Relaxed structures: FePt2Ni9

Biaxial strain was applied to FePt2Ni9 in the (001) plane. Positive strain is tensile. The atoms and the rest of the lattice relaxed, so that the only stress is the imposed one.

FePt2Ni9 (Cmmm), +1.5% biaxial strain in the (001) plane, spin-polarized, relaxed in PBE (VASP):
{"group": "Cmmm", "cell": {"a": 5.207, "b": 15.606, "c": 3.539}, "sites": [["Fe", "2a", 0, 0, 0], ["Ni", "2b", 0, 0.5, 0], ["Ni", "4f", 0.25, 0.25, 0.5], ["Ni", "4i", 0, 0.1632, 0], ["Ni", "8q", 0.2411, 0.0795, 0.5], ["Pt", "4i", 0, 0.3342, 0]]}

FePt2Ni9 (Cmmm), +3% biaxial strain in the (001) plane, spin-polarized, relaxed in PBE (VASP):
{"group": "Cmmm", "cell": {"a": 5.284, "b": 15.836, "c": 3.47}, "sites": [["Fe", "2a", 0, 0, 0], ["Ni", "2b", 0, 0.5, 0], ["Ni", "4f", 0.25, 0.25, 0.5], ["Ni", "4i", 0, 0.1639, 0], ["Ni", "8q", 0.2397, 0.0791, 0.5], ["Pt", "4i", 0, 0.3346, 0]]}

FePt2Ni9 (Cmmm), +4.5% biaxial strain in the (001) plane, spin-polarized, relaxed in PBE (VASP):
{"group": "Cmmm", "cell": {"a": 5.36, "b": 16.067, "c": 3.398}, "sites": [["Fe", "2a", 0, 0, 0], ["Ni", "2b", 0, 0.5, 0], ["Ni", "4f", 0.25, 0.25, 0.5], ["Ni", "4i", 0, 0.1645, 0], ["Ni", "8q", 0.2381, 0.0787, 0.5], ["Pt", "4i", 0, 0.3351, 0]]}

FePt2Ni9 (Cmmm), +4.5% biaxial strain in the (001) plane, other dimensions held, spin-polarized, relaxed in PBE (VASP):
{"group": "Cmmm", "cell": {"a": 5.36, "b": 16.067, "c": 3.607}, "sites": [["Fe", "2a", 0, 0, 0], ["Ni", "2b", 0, 0.5, 0], ["Ni", "4f", 0.25, 0.25, 0.5], ["Ni", "4i", 0, 0.1635, 0], ["Ni", "8q", 0.2406, 0.0794, 0.5], ["Pt", "4i", 0, 0.3343, 0]]}
